Computed properties of YScTl2S4 (P2/m)

YScTl2S4 was derived from YScTl2Te4 (P2/m) by replacing Te by S.

Structure relaxed by HSE06 in the program VASP. Also run on that structure: mBJ (VASP). Relaxed separately: r2SCAN (VASP) and the machine-learned potential PET-OMAD-S.

Computing times, on virtual CPUs of a shared Intel Xeon server
Method | k-points | One run
HSE06 (VASP) | 2×3×2 | 5.6 min on 4 CPUs
r2SCAN (VASP) | 4×7×4 | 2.7 min on 2 CPUs
mBJ (VASP) | 4×7×4 | 24 min on 1 CPU
PET-OMAD-S | n/a | under 1 s on 1 CPU
One run is the wall time to compute the 8-atom cell from scratch, at fixed geometry with those k-points, plus any analysis of its bands, orbitals and charges, which differs between methods. Semilocal runs correct the energies, forces and stresses of HSE06 (VASP) for a coarse k-mesh, and a single run's time leaves them out.

Spin-orbit coupling is left out of the properties listed below, though the crystal holds Tl. The formation energy's elemental references include the S8 molecule. The HSE06 k-mesh is coarse, which can put its gap about 0.1 eV off.

The crystal is monoclinic, P2/m (No. 10), with a = 6.771 Å, b = 3.909 Å, c = 7.821 Å, β = 106.7°. Its sites are Sc 1g (1/2, 0, 1/2); Y 1f (0, 1/2, 1/2); S 2m (0.243, 0, 0.695), 2n (0.281, 1/2, 0.310); Tl 1a (0, 0, 0), 1e (1/2, 1/2, 0). Y has 6 S at 2.72 to 2.73 Å; Sc has 6 S at 2.62 to 2.64 Å; Tl has 6 S at 3.19 to 3.27 Å.

Property | Method and value
Band gap (eV) | HSE06 gives 1.50, r2SCAN gives 1.25, mBJ gives 1.78
Formation energy (eV/atom) | HSE06 gives −1.581, r2SCAN gives −1.664, PET-OMAD-S gives −1.458
Volume per atom (Å³) | HSE06 gives 24.77, r2SCAN gives 24.78, PET-OMAD-S gives 23.65
Bulk modulus (GPa) | HSE06 gives 51, r2SCAN gives 53, PET-OMAD-S gives 53
Harmonic-mean electron mass (m_e) | r2SCAN gives 0.787
Harmonic-mean hole mass (m_e) | r2SCAN gives 0.34, mBJ gives 0.39

In HSE06 the gap is indirect; the valence edge is mainly S p and Tl s.

At 0 K, PBEsol in the program VASP finds no imaginary vibration at the zone centre.